Monoclinic AgFeZr2F11 from first principles

The starting structure is that of NaPdZr2F11 (C2/m), with Pd replaced by Fe, and Na replaced by Ag.

Method
VASP relaxed the atoms and the lattice in PBE+U, with PBE PAW potentials (F, Fe_pv, Zr_sv, Ag), a 520 eV cutoff, Gaussian smearing of 0.05 eV, U = 5.3 eV on Fe d and 4×4×3 k-points along the computed cell's own vectors. r2SCAN was run once at that geometry, with no U, from the same starting spins. The spins are collinear and spin–orbit coupling is left out, so no moment has an orbital part. An atom's moment is the part within a sphere round it, so the atoms' moments needn't add up to the cell's. In a test, such moments on V to Ni lay typically 0.2 to 0.4 μB from measured ordered moments.

Computing times, on virtual CPUs of a shared Intel Xeon server
Method | k-points | Work | Runs | Total CPU time
PBE+U (VASP) | 4×4×3 | 1 cell of 15 atoms, relaxed | 3 | 98 min
r2SCAN (VASP) | 4×4×3 | 1 cell of 15 atoms, fixed geometry | 1 | 4.7 h
A total includes any relaxation, mostly from another method's geometry, and further runs for band edges, spin states, other properties or references, whose cells and meshes can differ.

The PBE+U formation energy is against the pure elements, each relaxed by the same method but with no U on Fe. It includes the fitted corrections of Wang et al. (2021) that the Materials Project uses: −0.462 eV for each F and −2.256 eV for each Fe. In a test on known compounds, such values lay typically 0.05 eV per atom from measured enthalpies, and over 0.18 in one case of ten. It doesn't show whether the crystal is stable against other compounds.

Results
Net spin moment of the 15-atom cell: PBE+U gives 4.00 μB, r2SCAN gives 4.00 μB
Formation energy: PBE+U gives −3.438 eV/atom
Volume: PBE+U gives 15.61 Å³ per atom

In PBE+U the state given has parallel spins, and a gap at the computed k-points. Its spins started with sizes of 5 μB on Fe. The crystal was relaxed from a start with parallel spins. No other order was tried, so the true one is left open. The relaxation kept the symmetry of the atoms and their starting spins. Any distortions of under 0.02 Å were then averaged out.

Structure
The crystal is monoclinic, C2/m (No. 12), with a = 9.442 Å, b = 7.008 Å, c = 7.866 Å, β = 115.9°. These and the sites are of the conventional cell, and the computed one has 15 atoms.

Element | Site | Position | Spin moment in PBE+U (μB) | Spin moment in r2SCAN (μB)
F | 8j | 0.0184, 0.2142, 0.3181 | 0.02 | 0.03
F | 2d | 0, 1/2, 1/2 | 0.00 | 0.00
F | 4g | 0, 0.3352, 0 | 0.00 | 0.00
F | 4i | 0.2501, 0, 0.6504 | 0.01 | 0.02
F | 4i | 0.2797, 0, 0.1133 | 0.00 | 0.00
Fe | 2c | 0, 0, 1/2 | 3.80 | 3.74
Zr | 4i | 0.5110, 0, 0.2403 | 0.01 | 0.00
Ag | 2a | 0, 0, 0 | 0.00 | 0.00